Relaxed structures: V2O5

In V2O5, one V atom in 8 was replaced by Zr or Ru. All runs used one cell of 28 atoms, in which the atoms and the lattice relaxed.

V2O5 (Pmmn), relaxed in HSE06 (doubtful: it relaxed to a cell whose proportions differ from the given one's by over 8%):
{"group": "Pmmn", "origin": 2, "cell": {"a": 3.547, "b": 11.307, "c": 4.82}, "sites": [["O", "2a", 0.25, 0.25, 0.9994], ["O", "4e", 0.25, 0.1051, 0.4298], ["O", "4e", 0.25, 0.5683, 0.9903], ["V", "4e", 0.25, 0.1009, 0.1088]]}

Zr substituting for V in V2O5 (Pmmn), 1 in 8, spin-polarized, relaxed in r2SCAN:
28
Lattice="-3.5432 -0.0216 -4.1121 3.5432 -0.0216 -4.1121 0 -12.203 -0.0647" pbc="T T T"
O -0.007 -3.853 -8.206
O 1.772 -7.74 -6.186
O 0.131 -10.515 -6.133
O 1.772 -4.179 -6.146
O 0.052 -1.827 -6.126
V 0.05 -10.587 -4.553
V -0.006 -1.825 -4.548
O -1.772 -10.043 -4.247
O 0.223 -8.484 -4.185
O 3.32 -8.484 -4.185
O 1.772 -5.999 -4.176
O -1.772 -2.277 -4.175
O -3.378 -0.116 -4.153
O -0.165 -0.116 -4.153
Zr -1.772 -7.908 -4.112
O 0.007 -3.832 -4.093
O 1.772 -2.211 -4.068
O 1.772 -10.518 -4.046
O -1.772 -5.907 -3.97
V 1.772 -7.69 -3.844
V 1.772 -4.215 -3.711
V -1.772 -4.211 -3.618
O 1.772 -7.694 -2.183
O 1.772 -4.325 -2.139
O -0.131 -10.493 -2.021
O -0.052 -1.806 -2.014
V -0.05 -10.565 -0.441
V 0.006 -1.804 -0.436

Zr substituting for V in V2O5 (Pmmn), 1 in 8, spin-polarized, relaxed in PBEsol:
28
Lattice="-3.6118 0.0118 -4.0181 3.6118 0.0118 -4.0181 0 -11.9503 0.0345" pbc="T T T"
O 0.076 -10.23 -5.97
O 1.806 -4.094 -5.979
O 0.009 -1.753 -6.024
O 1.806 -7.486 -5.715
V 0.013 -10.251 -4.382
V 0.006 -1.762 -4.436
O -1.806 -9.879 -4.068
O -1.806 -2.125 -4.066
O 1.806 -5.964 -3.989
O -1.806 -5.728 -3.97
O -3.61 -3.731 -4.009
O -0.002 -3.731 -4.009
O 1.806 -2.166 -4.041
O 0.034 -0.037 -4.047
O 3.578 -0.037 -4.047
O 1.806 -9.865 -3.941
O 0.085 -8.298 -3.934
O 3.527 -8.298 -3.934
V 1.806 -7.798 -3.665
V 1.806 -4.156 -3.708
Zr -1.806 -7.685 -3.638
V -1.806 -4.067 -3.563
O 1.806 -4.213 -2.12
O -0.076 -10.242 -1.952
O 1.806 -7.65 -2.031
O -0.009 -1.765 -2.006
V -0.013 -10.263 -0.364
V -0.006 -1.774 -0.418

Zr substituting for V in V2O5 (Pmmn), 1 in 8, spin-polarized, relaxed in r2SCAN+D3(BJ):
28
Lattice="-3.5362 -0.0224 -4.0862 3.5362 -0.0224 -4.0862 0 -12.1863 -0.0667" pbc="T T T"
O -0.009 -3.85 -8.154
O 0.137 -10.501 -6.109
O 1.768 -7.73 -6.133
O 1.768 -4.164 -6.099
O 0.068 -1.826 -6.097
V 0.05 -10.574 -4.529
V -0.003 -1.823 -4.52
O -1.768 -10.032 -4.229
O 0.222 -8.477 -4.157
O 3.314 -8.477 -4.157
O 1.768 -5.987 -4.16
O -1.768 -2.277 -4.162
Zr -1.768 -7.899 -4.085
O 0.009 -3.828 -4.068
O -3.363 -0.116 -4.129
O -0.174 -0.116 -4.129
O 1.768 -10.511 -4.017
O 1.768 -2.203 -4.026
O -1.768 -5.902 -3.935
V 1.768 -7.677 -3.828
V 1.768 -4.21 -3.683
V -1.768 -4.206 -3.596
O 1.768 -7.673 -2.167
O 1.768 -4.331 -2.112
O -0.137 -10.478 -2.023
O -0.068 -1.803 -2.011
V -0.05 -10.551 -0.443
V 0.003 -1.8 -0.434

Zr substituting for V in V2O5 (Pmmn), 1 in 8, spin-polarized, relaxed in HSE06 (doubtful: it relaxed to a cell whose proportions differ from the given one's by over 8%):
28
Lattice="-3.502 -0.0301 -4.4529 3.502 -0.0301 -4.4529 0 -12.071 -0.0959" pbc="T T T"
O 0.155 -10.444 -6.499
O 0.059 -1.794 -6.499
V 0.059 -10.495 -4.95
V -0.002 -1.821 -4.948
O -1.751 -9.935 -4.613
O 0.272 -8.363 -4.573
O 3.23 -8.363 -4.573
Zr -1.751 -7.806 -4.569
O -1.751 -5.815 -4.53
O 0.032 -3.796 -4.452
O 3.47 -3.796 -4.452
O -1.751 -2.278 -4.525
O -3.331 -0.139 -4.484
O -0.171 -0.139 -4.484
O 1.751 -10.434 -4.381
O 1.751 -5.955 -4.364
O 1.751 -2.175 -4.414
V 1.751 -7.621 -3.995
V -1.751 -4.187 -3.979
V 1.751 -4.155 -3.96
O -1.751 -7.551 -2.586
O 1.751 -7.719 -2.368
O -1.751 -4.253 -2.423
O 1.751 -4.175 -2.414
O -0.155 -10.414 -2.046
O -0.059 -1.764 -2.046
V -0.059 -10.465 -0.497
V 0.002 -1.791 -0.495

Ru substituting for V in V2O5 (Pmmn), 1 in 8, spin-polarized, relaxed in r2SCAN:
28
Lattice="-3.5923 -0.0057 -4.2691 3.5923 -0.0057 -4.2691 0 -11.5783 -0.0128" pbc="T T T"
O 0.194 -9.896 -6.301
O -1.796 -7.494 -6.313
O 0.02 -1.7 -6.332
V -0.001 -1.746 -4.759
V 0.085 -9.904 -4.728
O -1.796 -9.424 -4.449
O -1.796 -5.724 -4.353
O 0.036 -3.666 -4.273
O 3.556 -3.666 -4.273
O -1.796 -2.119 -4.339
O 1.796 -2.037 -4.301
O -3.489 -0.011 -4.287
O -0.103 -0.011 -4.287
O 0.139 -7.916 -4.247
O 3.453 -7.916 -4.247
O 1.796 -9.622 -4.133
O 1.796 -5.784 -4.124
Ru -1.796 -7.563 -3.994
V -1.796 -4.072 -3.854
V 1.796 -4.024 -3.786
V 1.796 -7.475 -3.655
O -1.796 -7.527 -2.324
O -1.796 -4.151 -2.278
O 1.796 -3.99 -2.213
O -0.02 -1.695 -2.062
O -0.194 -9.89 -2.032
V -0.085 -9.898 -0.459
V 0.001 -1.74 -0.49

Ru substituting for V in V2O5 (Pmmn), 1 in 8, spin-polarized, relaxed in PBEsol:
28
Lattice="-3.5896 -0.0062 -4.2171 3.5896 -0.0062 -4.2171 0 -11.5839 -0.0139" pbc="T T T"
O 0.008 -1.709 -6.274
O 0.188 -9.894 -6.248
O -1.795 -7.486 -6.21
V 0.083 -9.907 -4.668
V -0.001 -1.753 -4.696
O -1.795 -9.433 -4.403
O -1.795 -5.731 -4.258
O -1.795 -2.114 -4.276
O 1.795 -2.047 -4.256
O 0.13 -7.914 -4.202
O 3.46 -7.914 -4.202
O 0.033 -3.671 -4.222
O 3.557 -3.671 -4.222
O -3.499 -0.012 -4.242
O -0.09 -0.012 -4.242
O 1.795 -9.604 -4.085
O 1.795 -5.792 -4.08
Ru -1.795 -7.566 -3.968
V -1.795 -4.063 -3.8
V 1.795 -4.03 -3.75
V 1.795 -7.48 -3.614
O -1.795 -7.57 -2.289
O -1.795 -4.132 -2.217
O 1.795 -4.005 -2.17
O -0.008 -1.703 -2.057
O -0.188 -9.888 -2.031
V -0.083 -9.901 -0.451
V 0.001 -1.746 -0.478

Ru substituting for V in V2O5 (Pmmn), 1 in 8, spin-polarized, relaxed in r2SCAN+D3(BJ):
28
Lattice="-3.5866 -0.0054 -4.2075 3.5866 -0.0054 -4.2075 0 -11.5773 -0.0119" pbc="T T T"
O 0.013 -1.702 -6.262
O 0.194 -9.893 -6.232
O -1.793 -7.48 -6.208
V 0.084 -9.905 -4.658
V -0.003 -1.745 -4.69
O -1.793 -9.423 -4.384
O -1.793 -5.723 -4.271
O -1.793 -2.116 -4.267
O 0.137 -7.915 -4.188
O 3.45 -7.915 -4.188
O 0.033 -3.666 -4.214
O 3.554 -3.666 -4.214
O 1.793 -2.037 -4.241
O -3.479 -0.011 -4.226
O -0.108 -0.011 -4.226
O 1.793 -9.624 -4.065
O 1.793 -5.784 -4.086
Ru -1.793 -7.563 -3.927
V -1.793 -4.07 -3.788
V 1.793 -4.027 -3.744
V 1.793 -7.469 -3.611
O -1.793 -7.533 -2.256
O -1.793 -4.139 -2.21
O 1.793 -4.002 -2.17
O -0.013 -1.696 -2.055
O -0.194 -9.887 -2.025
V -0.084 -9.899 -0.45
V 0.003 -1.739 -0.482
